Relaxed structures: SnGe7C2

Films of SnGe7C2 with (100) faces were cut to different thicknesses. Each has the bulk's composition, and bare surfaces. Indices refer to the conventional cell of the ordered crystal (I-4m2). The in-plane lattice was held at the bulk's, and all atoms relaxed.

SnGe7C2 (I-4m2), relaxed in PBEsol:
{"group": "I-4m2", "cell": {"a": 3.707, "c": 27.625}, "sites": [["C", "4f", 0, 0.5, 0.1472], ["Ge", "2b", 0, 0, 0.5], ["Ge", "4e", 0, 0, 0.1088], ["Ge", "4e", 0, 0, 0.3163], ["Ge", "4f", 0, 0.5, 0.5542], ["Sn", "2d", 0, 0.5, 0.75]]}

The (100) surface of SnGe7C2 (I-4m2), 3.7 Å film, relaxed in PBEsol:
20
Lattice="27.6234 0 0 0 3.7065 0 0 0 14.8535" pbc="T T F"
Ge 26.401 1.853 5.755
Ge 0.451 0 5.904
Sn 6.751 0 6.018
Ge 13.723 0 6.631
Ge 11.966 1.853 6.818
C 10.071 1.853 7.007
Ge 9.218 0 7.13
Ge 5.274 1.853 7.128
Ge 2.522 0 7.223
C 3.4 1.853 7.156
Ge 16.334 1.853 7.63
C 17.211 0 7.697
Ge 19.085 0 7.726
Ge 23.03 1.853 7.723
C 23.882 0 7.846
Ge 25.778 0 8.035
Ge 27.535 1.853 8.223
Sn 20.562 1.853 8.836
Ge 14.263 1.853 8.95
Ge 12.589 0 9.099

The (100) surface of SnGe7C2 (I-4m2), 3.7 Å film, relaxed in r2SCAN:
20
Lattice="27.5718 0 0 0 3.7253 0 0 0 14.8535" pbc="T T F"
Sn 6.744 0 5.702
Ge 26.381 1.863 5.677
Ge 0.424 0 5.873
Ge 13.611 0 6.65
Ge 5.322 1.863 6.815
C 10.02 1.863 6.829
Ge 11.907 1.863 6.76
Ge 9.159 0 6.881
C 3.453 1.863 6.879
Ge 2.587 0 6.975
Ge 16.373 1.863 7.879
C 17.239 0 7.975
Ge 19.108 0 8.039
C 23.805 0 8.025
Ge 22.945 1.863 7.972
Ge 25.692 0 8.094
Ge 27.397 1.863 8.204
Ge 14.21 1.863 8.98
Ge 12.595 0 9.177
Sn 20.53 1.863 9.151

The (100) surface of SnGe7C2 (I-4m2), 5.6 Å film, relaxed in PBEsol (doubtful: the cells may differ in a second way, such as a distortion that only some of them made, so their differences needn't come from the stated change):
30
Lattice="27.6234 0 0 0 3.7065 0 0 0 16.707" pbc="T T F"
Ge 1.922 0 5.962
Ge 12.656 0 5.971
Ge 22.455 1.853 6.136
Ge 16.803 1.853 6.298
Ge 4.486 1.853 6.46
Sn 6.623 0 6.852
C 17.561 0 6.852
C 23.152 0 6.882
Ge 11.337 1.853 6.923
Ge 0.558 1.853 7.057
Ge 2.843 0 8.353
Ge 8.923 0 8.353
Ge 13.454 0 8.353
Ge 18.752 0 8.353
Ge 24.409 0 8.353
C 4.042 1.853 8.353
C 9.962 1.853 8.353
Ge 15.336 1.853 8.353
Sn 20.925 1.853 8.353
Ge 26.071 1.853 8.353
Ge 0.558 1.853 9.65
C 23.152 0 9.825
Ge 11.337 1.853 9.784
Sn 6.623 0 9.855
C 17.561 0 9.855
Ge 4.486 1.853 10.247
Ge 16.803 1.853 10.409
Ge 22.455 1.853 10.571
Ge 1.922 0 10.745
Ge 12.656 0 10.736

The (100) surface of SnGe7C2 (I-4m2), 5.6 Å film, relaxed in r2SCAN (doubtful: the cells may differ in a second way, such as a distortion that only some of them made, so their differences needn't come from the stated change):
30
Lattice="27.5718 0 0 0 3.7253 0 0 0 16.707" pbc="T T F"
Ge 1.804 0 6
Ge 12.611 0 5.977
Ge 22.394 1.863 6.124
Ge 16.766 1.863 6.298
Ge 4.596 1.863 6.499
Sn 6.732 0 6.804
C 17.538 0 6.865
C 23.097 0 6.884
Ge 11.33 1.863 6.889
Ge 0.457 1.863 7.023
Ge 2.81 0 8.353
Ge 8.96 0 8.353
Ge 13.446 0 8.353
Ge 18.738 0 8.353
Ge 24.353 0 8.353
C 4.021 1.863 8.353
C 9.988 1.863 8.353
Ge 15.296 1.863 8.353
Sn 20.877 1.863 8.353
Ge 25.975 1.863 8.353
Ge 0.457 1.863 9.684
C 17.538 0 9.842
C 23.097 0 9.823
Ge 11.33 1.863 9.818
Sn 6.732 0 9.903
Ge 4.596 1.863 10.208
Ge 16.766 1.863 10.409
Ge 22.394 1.863 10.583
Ge 1.804 0 10.707
Ge 12.611 0 10.73
